Cubic Ti3AuN from first principles

The starting structure is a calculated one, made by putting other elements into a structure from the Materials Project or the Crystallography Open Database and relaxing it with the learned potential PET-OMat.

Method
r2SCAN: meta-GGA DFT (VASP), gave the structure
PBEsol: plane-wave DFT (GPAW), relaxed for itself
MACE-MPA-0: machine-learned potential, relaxed for itself

Computing times, on virtual CPUs of a shared Intel Xeon server
Method | k-points | One run
r2SCAN (VASP) | 9×9×9 | not given
r2SCAN (GPAW) | 9×9×9 | 83 s on 8 CPUs
PBEsol (GPAW) | 9×9×9 | 2 min on 2 CPUs
r2SCAN+SOC (VASP) | 9×9×9 | not given
r2SCAN+rVV10 (VASP) | 9×9×9 | not given
MACE-MPA-0 | n/a | under 1 s on 1 CPU
PBEsol+DMFT (w2dynamics) | 16×16×16 | not given
One run is the wall time to compute the 5-atom cell from scratch, at fixed geometry with those k-points, plus any analysis of its bands, orbitals and charges, which differs between methods. DMFT's k-points and times are for primitive cells, which can have fewer atoms, and one run covers its bands and all the iterations of its loop.

r2SCAN tends to overstate a metal's moments. The density of states is a broadened average over interpolated bands, and can be 20% or more from the value at the Fermi level itself. The spins were started parallel, and another order may lie lower.

Structure
The crystal is cubic (Pm-3m). Its primitive cell in POSCAR format:
Ti3AuN
1.0
4.1214 0 0
0 4.1214 0
0 0 4.1214
N Ti Au
1 3 1
Direct
0.5 0.5 0.5
0 0.5 0.5
0.5 0 0.5
0.5 0.5 0
0 0 0

Properties
Formation energy (eV/atom): r2SCAN gives −1.157, PBEsol gives −1.134, MACE-MPA-0 gives −1.024
Spin moment per atom (μB): r2SCAN gives 0.21, PBEsol gives 0.10
Volume per atom (Å³): r2SCAN gives 14.00, PBEsol gives 13.72, MACE-MPA-0 gives 14.08
Bulk modulus (GPa): r2SCAN gives 191, PBEsol gives 199, MACE-MPA-0 gives 172
Density of states at E_F (states/eV per atom): r2SCAN gives 0.73, PBEsol gives 1.01
Shear modulus (GPa): r2SCAN gives 50, PBEsol gives 79, MACE-MPA-0 gives 78

It has no band gap in r2SCAN, and the states at the Fermi level are mainly Ti d. The hybrid HSE06 in the program VASP has no result, as it failed a test of convergence. Dynamical mean-field theory (PBEsol+DMFT in w2dynamics; U = 4.6 eV and J = 0.57 eV on Ti d; a static U of 6 eV on N p) describes the paramagnet at 600 K. Such results depend on U and J, and some true Mott insulators stay metals. The paramagnet is a Fermi liquid. It has a mass enhancement of 1.3 and no large unscreened d moment.

Stability
At 0 K, optPBE-vdW in the program VASP finds no imaginary vibration at the zone centre.